Relaxed structures: WMoSi4

In WMoSi4, one Si atom in 16 (next to 2 Mo, 5 Si and 3 W) was replaced by Al, Ge or As. All runs used one cell of 24 atoms, in which the atoms and the lattice relaxed.

WMoSi4 (P21/m), relaxed in PBEsol (VASP):
{"group": "P2_1/m", "cell": {"a": 4.518, "b": 4.523, "c": 7.831, "beta": 90.09}, "sites": [["Mo", "2e", 0.3752, 0.25, 0.1247], ["Si", "2e", 0.1227, 0.75, 0.7085], ["Si", "2e", 0.1276, 0.75, 0.0422], ["Si", "2e", 0.3732, 0.25, 0.4574], ["Si", "2e", 0.377, 0.25, 0.7932], ["W", "2e", 0.1251, 0.75, 0.3747]]}

Al substituting for Si (next to 2 Mo, 5 Si and 3 W) in WMoSi4 (P21/m), 1 in 16, relaxed in PBEsol (VASP):
24
Lattice="-4.539 4.5243 -0.0282 -4.539 -4.5243 -0.0282 4.5248 0 7.8723" pbc="T T T"
Si -3.967 -3.406 0.319
Si -3.967 1.144 0.319
Mo -7.342 -1.131 0.917
Mo -2.864 -1.131 0.939
Si -6.252 1.136 1.582
Si -1.714 1.126 1.61
Si -5.106 -1.131 2.254
Al -0.58 -1.131 2.269
W -3.957 -3.361 2.931
W -3.957 1.099 2.931
Si -2.849 -1.131 3.568
Si -2.875 3.393 3.56
Si -1.692 -3.381 4.235
Si -1.692 1.118 4.235
W -0.571 -1.131 4.94
W -0.585 3.393 4.903
Si -3.987 1.132 5.539
Si 0.552 1.13 5.567
Si -2.842 -1.131 6.201
Si 1.696 -1.131 6.227
Mo -1.717 1.133 6.85
Mo 2.822 1.129 6.878
Si -0.589 -1.131 7.511
Si -0.601 3.393 7.507

Ge substituting for Si (next to 2 Mo, 5 Si and 3 W) in WMoSi4 (P21/m), 1 in 16, relaxed in PBEsol (VASP):
24
Lattice="-4.5291 4.5336 -0.0156 -4.5291 -4.5336 -0.0156 4.4932 0 7.8658" pbc="T T T"
Si -3.954 -3.396 0.317
Si -3.954 1.13 0.317
Mo -7.352 -1.133 0.944
Mo -2.852 -1.133 0.957
Si -6.254 1.108 1.596
Si -1.725 1.159 1.612
Si -5.09 -1.133 2.268
Ge -0.579 -1.133 2.278
W -3.965 -3.385 2.934
W -3.965 1.118 2.934
Si -2.873 -1.133 3.6
Si -2.843 3.4 3.592
Si -1.705 -3.398 4.256
Si -1.705 1.131 4.256
W -0.586 -1.133 4.926
W -0.591 3.4 4.907
Si -3.998 1.134 5.549
Si 0.531 1.132 5.564
Si -2.846 -1.133 6.22
Si 1.676 -1.133 6.238
Mo -1.73 1.135 6.866
Mo 2.799 1.132 6.882
Si -0.609 -1.133 7.516
Si -0.611 3.4 7.488

As substituting for Si (next to 2 Mo, 5 Si and 3 W) in WMoSi4 (P21/m), 1 in 16, relaxed in PBEsol (VASP):
24
Lattice="-4.5308 4.5377 -0.0145 -4.5308 -4.5377 -0.0145 4.493 0 7.8736" pbc="T T T"
Si -3.955 -3.388 0.309
Si -3.955 1.119 0.309
Mo -2.843 -1.134 0.969
Mo -2.84 3.403 0.968
Si -6.265 1.084 1.595
Si -1.734 1.185 1.609
Si -5.086 -1.134 2.268
As -0.573 -1.134 2.284
W -3.974 -3.401 2.932
W -3.974 1.132 2.932
Si -2.89 -1.134 3.622
Si -2.814 3.403 3.617
Si -1.712 -3.404 4.267
Si -1.712 1.135 4.267
W -5.117 -1.134 4.897
W -0.586 -1.134 4.915
Si -4 1.135 5.556
Si 0.531 1.133 5.57
Si -2.845 -1.134 6.23
Si 1.672 -1.134 6.252
Mo -1.732 1.135 6.877
Mo 2.799 1.134 6.891
Si -0.609 -1.134 7.526
Si -0.609 3.403 7.474
